Crystal record: CoRhPt4 (Cmme)

CoRhPt4 was derived from RhPt2 (I4/mmm) by making a 2 + 2 superlattice of Rh and Co (110) planes ({100} on the underlying cubic axes).

r2SCAN: meta-GGA DFT (VASP), gave the structure
PBEsol: plane-wave DFT (VASP), relaxed for itself
PET-OMat-S: machine-learned potential, relaxed for itself

Computing times, on virtual CPUs of a shared Intel Xeon server
Method | k-points | One run
r2SCAN (VASP) | 9×9×4 | not given
PBEsol (VASP) | 9×9×4 | not given
PET-OMat-S | n/a | under 1 s on 1 CPU
PBEsol+DMFT (w2dynamics) | 10×10×4 | 12 min on 16 CPUs
One run is the wall time to compute the 12-atom cell from scratch, at fixed geometry with those k-points, plus any analysis of its bands, orbitals and charges, which differs between methods. DMFT's k-points and times are for primitive cells, which can have fewer atoms, and one run covers its bands and all the iterations of its loop.

r2SCAN tends to overstate a metal's moments. The density of states is a broadened average over interpolated bands, and can be 20% or more from the value at the Fermi level itself. The spins were started parallel, and another order may lie lower.

{"space_group": "Cmme (No. 67)", "abc_angstrom": [3.848, 11.686, 7.749], "angles": [90, 90, 90], "sites": [["Co", "4g", 0, 0.75, 0.1261], ["Rh", "4g", 0, 0.25, 0.3742], ["Pt", "8m", 0, 0.0922, 0.1206], ["Pt", "8m", 0, 0.0869, 0.6291]]}

At 0 K, PET-OMat-S finds no imaginary vibration in a supercell of 48 atoms.

Property | r2SCAN | PBEsol | PET-OMat-S
Formation energy (eV/atom) | −0.108 | −0.048 | −0.060
Spin moment per atom (μB) | 0.68 | 0.59 | n/a
Volume per atom (Å³) | 14.52 | 14.12 | 14.68
Bulk modulus (GPa) | n/a | n/a | 213
Density of states within 0.4 eV of E_F (states/eV per atom) | 0.92 | 1.25 | n/a

It has no band gap in r2SCAN, and the states at the Fermi level are mainly Pt d and Rh d. Dynamical mean-field theory (PBEsol+DMFT in w2dynamics; U = 7.3 eV and J = 0.88 eV on Co d; U = 4.5 eV and J = 0.67 eV on Rh d) describes the paramagnet at 600 K. Such results depend on U and J. The paramagnet is a bad metal, in which d electrons of Co scatter too strongly to form quasiparticles, so it has no mass enhancement. It has unscreened d moments of up to 1.6 μB.